Trigonal N2OCl from first principles

N2OCl was modelled from N2OI (R-3m; itself made from Bi2TeI by substitution) by replacing I by Cl.

Method
VASP relaxed the cell in rev-vdW-DF2, with PBE PAW potentials (N, O, Cl), a 520 eV cutoff, Gaussian smearing of 0.1 eV.

Computing times, on virtual CPUs of a shared server
Method | k-points | One run
rev-vdW-DF2 (VASP) | 14×14×14 | 2.5 min on 4 CPUs
One run is the wall time to compute the 8-atom cell from scratch, at fixed geometry with those k-points, plus any analysis of its bands, orbitals and charges, which differs between methods.

A machine-learned potential finds that this structure, once disturbed, distorts and gains at least 1390 meV per atom. The density of states is a broadened average over interpolated bands, and can be 20% or more from the value at the Fermi level itself.

Structure
The crystal is trigonal (R-3m). Its primitive cell in POSCAR format:
N2OCl
1.0
1.4642 2.5361 0
-1.4642 2.5361 0
0 -1.6907 14.192
N O Cl
4 2 2
Direct
0.4829 0.4829 0.4488
0.5171 0.5171 0.5512
0.6667 0.6667 0
0.3333 0.3333 0
0.1909 0.1909 0.5726
0.8091 0.8091 0.4274
0.927 0.927 0.781
0.073 0.073 0.219

Stability
In rev-vdW-DF2 it is unstable against its elements.

Properties
Method | Formation energy (eV/atom) | Volume per atom (Å³) | Density of states at E_F (states/eV per atom)
rev-vdW-DF2 | 1.632 | 13.18 | 0.60

It has no band gap in rev-vdW-DF2, and the states at the Fermi level are mainly Cl p and N p.